Relaxed structures: Mg2HfZrRh2Ga2

The Mg and Zr atoms of Mg2HfZrRh2Ga2 were arranged in different patterns on the sites that they share. All patterns used one cell of 16 atoms with 6 of these sites, and the atoms and the lattice relaxed.

Mg2HfZrRh2Ga2 (P-4m2), P-4m2 order with 100% unlike pairs, relaxed in r2SCAN (VASP):
{"group": "P-4m2", "cell": {"a": 4.561, "c": 6.466}, "sites": [["Ga", "2g", 0, 0.5, 0.7542], ["Hf", "1b", 0.5, 0.5, 0], ["Mg", "1a", 0, 0, 0], ["Mg", "1c", 0.5, 0.5, 0.5], ["Rh", "2g", 0, 0.5, 0.2432], ["Zr", "1d", 0, 0, 0.5]]}

Mg2HfZrRh2Ga2 (P-4m2), P-4m2 order with 100% unlike pairs, relaxed in PBEsol (VASP):
{"group": "P-4m2", "cell": {"a": 4.536, "c": 6.438}, "sites": [["Ga", "2g", 0, 0.5, 0.7534], ["Hf", "1b", 0.5, 0.5, 0], ["Mg", "1a", 0, 0, 0], ["Mg", "1c", 0.5, 0.5, 0.5], ["Rh", "2g", 0, 0.5, 0.2442], ["Zr", "1d", 0, 0, 0.5]]}

Mg2HfZrRh2Ga2 (P-4m2), P-4m2 order with 100% unlike pairs, relaxed in BEEF-vdW (VASP):
{"group": "P-4m2", "cell": {"a": 4.61, "c": 6.534}, "sites": [["Ga", "2g", 0, 0.5, 0.7528], ["Hf", "1b", 0.5, 0.5, 0], ["Mg", "1a", 0, 0, 0], ["Mg", "1c", 0.5, 0.5, 0.5], ["Rh", "2g", 0, 0.5, 0.2442], ["Zr", "1d", 0, 0, 0.5]]}

Mg2HfZrRh2Ga2 (P-4m2), P-4m2 order with 67% unlike pairs, relaxed in r2SCAN (VASP):
{"group": "P-4m2", "cell": {"a": 4.575, "c": 6.513}, "sites": [["Ga", "2g", 0, 0.5, 0.7541], ["Hf", "1b", 0.5, 0.5, 0], ["Mg", "1a", 0, 0, 0], ["Mg", "1d", 0, 0, 0.5], ["Rh", "2g", 0, 0.5, 0.2431], ["Zr", "1c", 0.5, 0.5, 0.5]]}

Mg2HfZrRh2Ga2 (P-4m2), P-4m2 order with 67% unlike pairs, relaxed in PBEsol (VASP):
{"group": "P-4m2", "cell": {"a": 4.554, "c": 6.477}, "sites": [["Ga", "2g", 0, 0.5, 0.7534], ["Hf", "1b", 0.5, 0.5, 0], ["Mg", "1a", 0, 0, 0], ["Mg", "1d", 0, 0, 0.5], ["Rh", "2g", 0, 0.5, 0.244], ["Zr", "1c", 0.5, 0.5, 0.5]]}

Mg2HfZrRh2Ga2 (P-4m2), P-4m2 order with 67% unlike pairs, relaxed in BEEF-vdW (VASP):
{"group": "P-4m2", "cell": {"a": 4.642, "c": 6.532}, "sites": [["Ga", "2g", 0, 0.5, 0.7528], ["Hf", "1b", 0.5, 0.5, 0], ["Mg", "1a", 0, 0, 0], ["Mg", "1d", 0, 0, 0.5], ["Rh", "2g", 0, 0.5, 0.2442], ["Zr", "1c", 0.5, 0.5, 0.5]]}

Mg2HfZrRh2Ga2 (Fmm2), relaxed in PBEsol (VASP):
{"group": "Fmm2", "cell": {"a": 9.2, "b": 9.294, "c": 12.796}, "sites": [["Ga", "8c", 0, 0.2435, 0.873], ["Ga", "8d", 0.2498, 0, 0.1272], ["Hf", "8b", 0.25, 0.25, 0.4995], ["Mg", "4a", 0, 0, 0.0072], ["Mg", "4a", 0, 0, 0.2482], ["Mg", "8b", 0.25, 0.25, 0.2498], ["Rh", "8c", 0, 0.2273, 0.6132], ["Rh", "8d", 0.2493, 0, 0.8875], ["Zr", "4a", 0, 0, 0.492], ["Zr", "4a", 0, 0, 0.752]]}

Mg2HfZrRh2Ga2 (Fmm2), relaxed in BEEF-vdW (VASP):
{"group": "Fmm2", "cell": {"a": 9.343, "b": 9.427, "c": 12.994}, "sites": [["Ga", "8c", 0, 0.2445, 0.8722], ["Ga", "8d", 0.2476, 0, 0.1278], ["Hf", "8b", 0.25, 0.25, 0.4995], ["Mg", "4a", 0, 0, 0.006], ["Mg", "4a", 0, 0, 0.2488], ["Mg", "8b", 0.25, 0.25, 0.2499], ["Rh", "8c", 0, 0.2297, 0.6135], ["Rh", "8d", 0.2497, 0, 0.3874], ["Zr", "4a", 0, 0, 0.4936], ["Zr", "4a", 0, 0, 0.7512]]}

Mg2HfZrRh2Ga2 (P-4m2), P-4m2 order with 33% unlike pairs, relaxed in r2SCAN (VASP):
{"group": "P-4m2", "cell": {"a": 4.684, "c": 6.442}, "sites": [["Ga", "2g", 0, 0.5, 0.7376], ["Hf", "1b", 0.5, 0.5, 0], ["Mg", "1c", 0.5, 0.5, 0.5], ["Mg", "1d", 0, 0, 0.5], ["Rh", "2g", 0, 0.5, 0.2071], ["Zr", "1a", 0, 0, 0]]}

Mg2HfZrRh2Ga2 (P-4m2), P-4m2 order with 33% unlike pairs, relaxed in PBEsol (VASP):
{"group": "P-4m2", "cell": {"a": 4.668, "c": 6.388}, "sites": [["Ga", "2g", 0, 0.5, 0.7396], ["Hf", "1b", 0.5, 0.5, 0], ["Mg", "1c", 0.5, 0.5, 0.5], ["Mg", "1d", 0, 0, 0.5], ["Rh", "2g", 0, 0.5, 0.207], ["Zr", "1a", 0, 0, 0]]}

Mg2HfZrRh2Ga2 (P-4m2), P-4m2 order with 33% unlike pairs, relaxed in BEEF-vdW (VASP):
{"group": "P-4m2", "cell": {"a": 4.735, "c": 6.494}, "sites": [["Ga", "2g", 0, 0.5, 0.7389], ["Hf", "1b", 0.5, 0.5, 0], ["Mg", "1c", 0.5, 0.5, 0.5], ["Mg", "1d", 0, 0, 0.5], ["Rh", "2g", 0, 0.5, 0.2079], ["Zr", "1a", 0, 0, 0]]}
